Relaxed structures: BaAl2B2O7

One point defect at a time was put into BaAl2B2O7: O vacancy (2-fold site); Ba vacancy. The perfect cell has 48 atoms. Its lattice was held, and the atoms relaxed.

BaAl2B2O7 (R32), relaxed in PBEsol:
{"group": "R32", "cell": {"a": 5.011, "c": 24.54}, "sites": [["Al", "6c", 0, 0, 0.4314], ["B", "6c", 0, 0, 0.2635], ["Ba", "3a", 0, 0, 0], ["O", "3b", 0, 0, 0.5], ["O", "18f", 0.0274, 0.583, 0.933]]}

A neutral O vacancy (2-fold site) in BaAl2B2O7 (R32), 48-atom cell, relaxed in PBEsol:
{"group": "R32", "cell": {"a": 10.022, "c": 24.54}, "sites": [["Al", "6c", 0, 0, 0.0554], ["Al", "18f", 0.0008, 0.5055, 0.0688], ["B", "6c", 0, 0, 0.2339], ["B", "18f", 0.0034, 0.4963, 0.7599], ["Ba", "3b", 0, 0, 0.5], ["Ba", "9e", 0, 0.4974, 0.5], ["O", "9d", 0, 0.5032, 0], ["O", "18f", 0.0109, 0.2226, 0.567], ["O", "18f", 0.0213, 0.724, 0.568], ["O", "18f", 0.0453, 0.1785, 0.0894], ["O", "18f", 0.053, 0.1555, 0.2308]]}

A neutral O vacancy (2-fold site) in BaAl2B2O7 (R32), 48-atom cell, relaxed in r2SCAN:
{"group": "R32", "cell": {"a": 10.045, "c": 24.516}, "sites": [["Al", "6c", 0, 0, 0.0554], ["Al", "18f", 0.0007, 0.5055, 0.0687], ["B", "6c", 0, 0, 0.2343], ["B", "18f", 0.0032, 0.496, 0.7596], ["Ba", "3b", 0, 0, 0.5], ["Ba", "9e", 0, 0.4976, 0.5], ["O", "9d", 0, 0.503, 0], ["O", "18f", 0.0104, 0.2261, 0.5673], ["O", "18f", 0.0211, 0.7279, 0.5683], ["O", "18f", 0.0489, 0.1783, 0.0894], ["O", "18f", 0.0571, 0.1554, 0.2313]]}

A neutral Ba vacancy in BaAl2B2O7 (R32), 48-atom cell, spin-polarized, relaxed in PBEsol:
{"group": "R32", "cell": {"a": 10.022, "c": 24.54}, "sites": [["Al", "6c", 0, 0, 0.4309], ["Al", "18f", 0.0027, 0.5035, 0.5694], ["B", "6c", 0, 0, 0.2635], ["B", "18f", 0.0019, 0.5013, 0.2629], ["Ba", "9d", 0, 0.4984, 0], ["O", "3b", 0, 0, 0.5], ["O", "9e", 0, 0.5073, 0.5], ["O", "18f", 0.016, 0.7181, 0.0688], ["O", "18f", 0.0165, 0.2306, 0.0715], ["O", "18f", 0.046, 0.1538, 0.7337], ["O", "18f", 0.0562, 0.1774, 0.6014]]}

A neutral Ba vacancy in BaAl2B2O7 (R32), 48-atom cell, spin-polarized, relaxed in r2SCAN:
{"group": "R32", "cell": {"a": 10.045, "c": 24.516}, "sites": [["Al", "6c", 0, 0, 0.4311], ["Al", "18f", 0.0025, 0.5029, 0.5694], ["B", "6c", 0, 0, 0.2631], ["B", "18f", 0.002, 0.5016, 0.2627], ["Ba", "9d", 0, 0.4984, 0], ["O", "3b", 0, 0, 0.5], ["O", "9e", 0, 0.5065, 0.5], ["O", "18f", 0.0154, 0.7222, 0.0691], ["O", "18f", 0.0164, 0.2349, 0.0716], ["O", "18f", 0.0494, 0.1538, 0.7341], ["O", "18f", 0.061, 0.1773, 0.6013]]}
